Relaxed structures: Rb3CdH5

Biaxial strain was applied to Rb3CdH5 in the (001) plane. Positive strain is tensile. The atoms and the rest of the lattice relaxed, so that the only stress is the imposed one.

Rb3CdH5 (I4/mcm), +0.8% biaxial strain in the (001) plane, relaxed in r2SCAN:
{"group": "I4/mcm", "cell": {"a": 8.023, "c": 12.072}, "sites": [["Cd", "4b", 0, 0.5, 0.25], ["H", "4c", 0, 0, 0], ["H", "16l", 0.1288, 0.3712, 0.1588], ["Rb", "4a", 0, 0, 0.25], ["Rb", "8h", 0.1804, 0.3196, 0.5]]}

Rb3CdH5 (I4/mcm), +0.8% biaxial strain in the (001) plane, relaxed in PBEsol:
{"group": "I4/mcm", "cell": {"a": 7.925, "c": 11.92}, "sites": [["Cd", "4b", 0, 0.5, 0.25], ["H", "4c", 0, 0, 0], ["H", "16l", 0.1295, 0.3705, 0.1582], ["Rb", "4a", 0, 0, 0.25], ["Rb", "8h", 0.1804, 0.3196, 0.5]]}

Rb3CdH5 (I4/mcm), +1.6% biaxial strain in the (001) plane, relaxed in r2SCAN:
{"group": "I4/mcm", "cell": {"a": 8.086, "c": 12.007}, "sites": [["Cd", "4b", 0, 0.5, 0.25], ["H", "4c", 0, 0, 0], ["H", "16l", 0.128, 0.372, 0.1586], ["Rb", "4a", 0, 0, 0.25], ["Rb", "8h", 0.181, 0.319, 0.5]]}

Rb3CdH5 (I4/mcm), +1.6% biaxial strain in the (001) plane, relaxed in PBEsol:
{"group": "I4/mcm", "cell": {"a": 7.988, "c": 11.856}, "sites": [["Cd", "4b", 0, 0.5, 0.25], ["H", "4c", 0, 0, 0], ["H", "16l", 0.1288, 0.3712, 0.158], ["Rb", "4a", 0, 0, 0.25], ["Rb", "8h", 0.181, 0.319, 0.5]]}

Rb3CdH5 (I4/mcm), +2.4% biaxial strain in the (001) plane, relaxed in r2SCAN:
{"group": "I4/mcm", "cell": {"a": 8.15, "c": 11.943}, "sites": [["Cd", "4b", 0, 0.5, 0.25], ["H", "4c", 0, 0, 0], ["H", "16l", 0.1273, 0.3727, 0.1584], ["Rb", "4a", 0, 0, 0.25], ["Rb", "8h", 0.1816, 0.3184, 0.5]]}

Rb3CdH5 (I4/mcm), +2.4% biaxial strain in the (001) plane, relaxed in PBEsol:
{"group": "I4/mcm", "cell": {"a": 8.051, "c": 11.793}, "sites": [["Cd", "4b", 0, 0.5, 0.25], ["H", "4c", 0, 0, 0], ["H", "16l", 0.128, 0.372, 0.1577], ["Rb", "4a", 0, 0, 0.25], ["Rb", "8h", 0.1815, 0.3185, 0.5]]}

Rb3CdH5 (I4/mcm), +2.4% biaxial strain in the (001) plane, other dimensions held, relaxed in r2SCAN:
{"group": "I4/mcm", "cell": {"a": 8.15, "c": 12.139}, "sites": [["Cd", "4b", 0, 0.5, 0.25], ["H", "4c", 0, 0, 0], ["H", "16l", 0.127, 0.373, 0.159], ["Rb", "4a", 0, 0, 0.25], ["Rb", "8h", 0.1811, 0.3189, 0.5]]}

Rb3CdH5 (I4/mcm), +2.4% biaxial strain in the (001) plane, other dimensions held, relaxed in PBEsol:
{"group": "I4/mcm", "cell": {"a": 8.051, "c": 11.984}, "sites": [["Cd", "4b", 0, 0.5, 0.25], ["H", "4c", 0, 0, 0], ["H", "16l", 0.1277, 0.3723, 0.1584], ["Rb", "4a", 0, 0, 0.25], ["Rb", "8h", 0.1811, 0.3189, 0.5]]}
